Trigonal Ti3TaCu3 from first principles

Ti3TaCu3 was built from Ti3MoCu3 (R3m; itself made from Ti by substitution) by replacing Mo by Ta.

How was it computed?
VASP relaxed the cell in r2SCAN, with PBE PAW potentials (Ti_sv, Cu, Ta_pv), a 500 eV cutoff, Gaussian smearing of 0.1 eV. A copy was also relaxed with PBEsol (VASP) and the machine-learned potential SevenNet-0.

Computing times, on virtual CPUs of a shared Intel Xeon server
Method | k-points | One run
r2SCAN (VASP) | 16×16×16 | 16 min on 16 CPUs
PBEsol (VASP) | 16×16×16 | 2.9 min on 16 CPUs
SevenNet-0 | n/a | under 1 s on 1 CPU
One run is the wall time to compute the 7-atom cell from scratch, at fixed geometry with those k-points, plus any analysis of its bands, orbitals and charges, which differs between methods.

A machine-learned potential finds that this structure, once disturbed, distorts and gains at least 123 meV per atom. The density of states is a broadened average over interpolated bands, and can be 20% or more from the value at the Fermi level itself.

Where are the atoms?
The crystal is trigonal (R3m). Its primitive cell in extended XYZ format, in Å:
7
Lattice="-2.8592 0 0 1.4296 -2.4761 0 1.4296 0.8254 15.1509" pbc="T T T"
Ti 0 0 13.353
Ti 0 -1.651 8.471
Ti 0 0 6.165
Cu 0 0 0.299
Cu -1.43 -0.825 4.056
Cu 0 -1.651 2.176
Ta 1.43 -0.825 10.933

What is known of its stability?
At 0 K, SevenNet-0 finds no imaginary vibration in a supercell of 28 atoms. In r2SCAN it is unstable against its elements.

What does the calculation predict?
Property | r2SCAN | PBEsol | SevenNet-0
Formation energy (eV/atom) | 0.139 | 0.128 | 0.035
Volume per atom (Å³) | 15.32 | 14.83 | 15.45
Bulk modulus (GPa) | n/a | n/a | 124
Density of states at E_F (states/eV per atom) | 0.93 | 1.03 | n/a

It has no band gap in r2SCAN.